Tetragonal CsLaSn2O6 from first principles

CsLaSn2O6 was modelled from KLaSn2O6 (I-42m; itself made from SrRuO3 by substitution) by replacing K by Na, then replacing Na by Cs.

Quantum ESPRESSO relaxed the cell in PBEsol, with GBRV 1.5 ultrasoft PBEsol pseudopotentials, cutoffs of 60 Ry for the orbitals and 480 Ry for the density, and Gaussian smearing of 0.02 eV. That geometry also served for the hybrid HSE06 (VASP) and r2SCAN (VASP). A copy was also relaxed with the machine-learned potential MACE-MPA-0.

Computing times, on virtual CPUs of a shared server
Method | k-points | One run
PBEsol (Quantum ESPRESSO) | 7×7×7 | 3.7 min on 4 CPUs
r2SCAN (VASP) | 7×7×7 | not given
HSE06 (VASP) | 4×4×4 | not given
MACE-MPA-0 | n/a | under 1 s on 1 CPU
One run is the wall time to compute the 10-atom cell from scratch, at fixed geometry with those k-points, plus any analysis of its bands, orbitals and charges, which differs between methods.

A machine-learned potential finds that this structure, once disturbed, distorts and gains at least 8 meV per atom.

Property | Method and value
Band gap (eV) | PBEsol gives 1.01, HSE06 gives 2.48, r2SCAN gives 1.67
Formation energy (eV/atom) | PBEsol gives −2.074, MACE-MPA-0 gives −2.103
Volume per atom (Å³) | PBEsol gives 13.88, MACE-MPA-0 gives 14.41
Harmonic-mean electron mass (m_e) | r2SCAN gives 0.329

In PBEsol the gap is nearly direct; the valence edge is mainly O p; the conduction edge is mainly Sn s and O p.

At 0 K, MACE-MPA-0 finds it unstable, with imaginary vibration at the zone centre (down to 110i cm⁻¹).

data_CsLaSn2O6
_symmetry_space_group_name_H-M 'I-42m'
_symmetry_Int_Tables_number 121
_cell_length_a 5.753
_cell_length_b 5.753
_cell_length_c 8.39
_cell_angle_alpha 90
_cell_angle_beta 90
_cell_angle_gamma 90
loop_
_atom_site_label
_atom_site_fract_x
_atom_site_fract_y
_atom_site_fract_z
O1 0.1981 0.1981 0.2812
O2 0 0.5 0
Cs1 0 0 0
Sn1 0 0.5 0.25
La1 0 0 0.5

La has 8 O at 2.44 to 2.88 Å; Sn has 6 O at 2.09 to 2.10 Å.